Relaxed structures: CuHf2As3

In CuHf2As3, every Hf atom was replaced by Ti, Zr or Ta. Each began in the structure of CuHf2As3, and the atoms and the lattice relaxed within its symmetry.

CuHf2As3 (P-4m2), relaxed in N12 (VASP):
{"group": "P-4m2", "cell": {"a": 3.604, "c": 7.866}, "sites": [["As", "1b", 0.5, 0.5, 0], ["As", "2g", 0, 0.5, 0.6259], ["Cu", "1a", 0, 0, 0], ["Hf", "2g", 0, 0.5, 0.2714]]}

CuHf2As3 (P-4m2), relaxed in WC (GPAW):
{"group": "P-4m2", "cell": {"a": 3.651, "c": 7.965}, "sites": [["As", "1b", 0.5, 0.5, 0], ["As", "2g", 0, 0.5, 0.6272], ["Cu", "1a", 0, 0, 0], ["Hf", "2g", 0, 0.5, 0.2717]]}

CuHf2As3 (P-4m2), relaxed in r2SCAN+SOC (our DFT code):
{"group": "P-4m2", "cell": {"a": 3.673, "c": 8.0}, "sites": [["As", "1b", 0.5, 0.5, 0], ["As", "2g", 0, 0.5, 0.629], ["Cu", "1a", 0, 0, 0], ["Hf", "2g", 0, 0.5, 0.2728]]}

CuHf2As3 (P-4m2), relaxed in rev-vdW-DF2 (CP2K):
{"group": "P-4m2", "cell": {"a": 3.694, "c": 7.991}, "sites": [["As", "1b", 0.5, 0.5, 0], ["As", "2g", 0, 0.5, 0.6281], ["Cu", "1a", 0, 0, 0], ["Hf", "2g", 0, 0.5, 0.2716]]}

CuTi2As3 (P-4m2), relaxed in r2SCAN (our DFT code):
{"group": "P-4m2", "cell": {"a": 3.534, "c": 7.727}, "sites": [["As", "1b", 0.5, 0.5, 0], ["As", "2g", 0, 0.5, 0.6283], ["Cu", "1a", 0, 0, 0], ["Ti", "2g", 0, 0.5, 0.2732]]}

CuTi2As3 (P-4m2), relaxed in PBEsol (our DFT code):
{"group": "P-4m2", "cell": {"a": 3.502, "c": 7.647}, "sites": [["As", "1b", 0.5, 0.5, 0], ["As", "2g", 0, 0.5, 0.6278], ["Cu", "1a", 0, 0, 0], ["Ti", "2g", 0, 0.5, 0.2722]]}

CuTi2As3 (P-4m2), relaxed in N12 (VASP):
{"group": "P-4m2", "cell": {"a": 3.472, "c": 7.56}, "sites": [["As", "1b", 0.5, 0.5, 0], ["As", "2g", 0, 0.5, 0.6271], ["Cu", "1a", 0, 0, 0], ["Ti", "2g", 0, 0.5, 0.2725]]}

CuTi2As3 (P-4m2), relaxed in WC (GPAW):
{"group": "P-4m2", "cell": {"a": 3.51, "c": 7.676}, "sites": [["As", "1b", 0.5, 0.5, 0], ["As", "2g", 0, 0.5, 0.6272], ["Cu", "1a", 0, 0, 0], ["Ti", "2g", 0, 0.5, 0.2721]]}

CuTi2As3 (P-4m2), relaxed in r2SCAN+SOC (our DFT code):
{"group": "P-4m2", "cell": {"a": 3.534, "c": 7.727}, "sites": [["As", "1b", 0.5, 0.5, 0], ["As", "2g", 0, 0.5, 0.6284], ["Cu", "1a", 0, 0, 0], ["Ti", "2g", 0, 0.5, 0.2733]]}

CuTi2As3 (P-4m2), relaxed in HSE06 (our DFT code):
{"group": "P-4m2", "cell": {"a": 3.53, "c": 7.678}, "sites": [["As", "1b", 0.5, 0.5, 0], ["As", "2g", 0, 0.5, 0.6283], ["Cu", "1a", 0, 0, 0], ["Ti", "2g", 0, 0.5, 0.2738]]}

CuZr2As3 (P-4m2), relaxed in PBEsol (our DFT code):
{"group": "P-4m2", "cell": {"a": 3.661, "c": 7.994}, "sites": [["As", "1b", 0.5, 0.5, 0], ["As", "2g", 0, 0.5, 0.628], ["Cu", "1a", 0, 0, 0], ["Zr", "2g", 0, 0.5, 0.2717]]}

CuZr2As3 (P-4m2), relaxed in N12 (VASP):
{"group": "P-4m2", "cell": {"a": 3.633, "c": 7.948}, "sites": [["As", "1b", 0.5, 0.5, 0], ["As", "2g", 0, 0.5, 0.6264], ["Cu", "1a", 0, 0, 0], ["Zr", "2g", 0, 0.5, 0.2716]]}

CuZr2As3 (P-4m2), relaxed in WC (GPAW):
{"group": "P-4m2", "cell": {"a": 3.67, "c": 8.007}, "sites": [["As", "1b", 0.5, 0.5, 0], ["As", "2g", 0, 0.5, 0.6284], ["Cu", "1a", 0, 0, 0], ["Zr", "2g", 0, 0.5, 0.2722]]}

CuZr2As3 (P-4m2), relaxed in r2SCAN+SOC (our DFT code):
{"group": "P-4m2", "cell": {"a": 3.703, "c": 8.074}, "sites": [["As", "1b", 0.5, 0.5, 0], ["As", "2g", 0, 0.5, 0.6301], ["Cu", "1a", 0, 0, 0], ["Zr", "2g", 0, 0.5, 0.2734]]}

CuZr2As3 (P-4m2), relaxed in HSE06 (our DFT code):
{"group": "P-4m2", "cell": {"a": 3.697, "c": 8.047}, "sites": [["As", "1b", 0.5, 0.5, 0], ["As", "2g", 0, 0.5, 0.6306], ["Cu", "1a", 0, 0, 0], ["Zr", "2g", 0, 0.5, 0.2751]]}

CuTi2As3 (P-4m2), held on the lattice of CuHf2As3, relaxed in r2SCAN (our DFT code):
{"group": "P-4m2", "cell": {"a": 3.674, "c": 8.001}, "sites": [["As", "1b", 0.5, 0.5, 0], ["As", "2g", 0, 0.5, 0.6322], ["Cu", "1a", 0, 0, 0], ["Ti", "2g", 0, 0.5, 0.2756]]}

CuTi2As3 (P-4m2), held on the lattice of CuHf2As3, relaxed in PBEsol (our DFT code):
{"group": "P-4m2", "cell": {"a": 3.64, "c": 7.936}, "sites": [["As", "1b", 0.5, 0.5, 0], ["As", "2g", 0, 0.5, 0.6306], ["Cu", "1a", 0, 0, 0], ["Ti", "2g", 0, 0.5, 0.2731]]}

CuTi2As3 (P-4m2), held on the lattice of CuHf2As3, relaxed in N12 (VASP):
{"group": "P-4m2", "cell": {"a": 3.604, "c": 7.866}, "sites": [["As", "1b", 0.5, 0.5, 0], ["As", "2g", 0, 0.5, 0.6293], ["Cu", "1a", 0, 0, 0], ["Ti", "2g", 0, 0.5, 0.2732]]}

CuTi2As3 (P-4m2), held on the lattice of CuHf2As3, relaxed in WC (GPAW):
{"group": "P-4m2", "cell": {"a": 3.652, "c": 7.963}, "sites": [["As", "1b", 0.5, 0.5, 0], ["As", "2g", 0, 0.5, 0.6303], ["Cu", "1a", 0, 0, 0], ["Ti", "2g", 0, 0.5, 0.2736]]}

CuTi2As3 (P-4m2), held on the lattice of CuHf2As3, relaxed in r2SCAN+SOC (our DFT code):
{"group": "P-4m2", "cell": {"a": 3.673, "c": 8.0}, "sites": [["As", "1b", 0.5, 0.5, 0], ["As", "2g", 0, 0.5, 0.6323], ["Cu", "1a", 0, 0, 0], ["Ti", "2g", 0, 0.5, 0.2756]]}

CuTi2As3 (P-4m2), held on the lattice of CuHf2As3, relaxed in HSE06 (our DFT code):
{"group": "P-4m2", "cell": {"a": 3.681, "c": 8.004}, "sites": [["As", "1b", 0.5, 0.5, 0], ["As", "2g", 0, 0.5, 0.6293], ["Cu", "1a", 0, 0, 0], ["Ti", "2g", 0, 0.5, 0.2766]]}
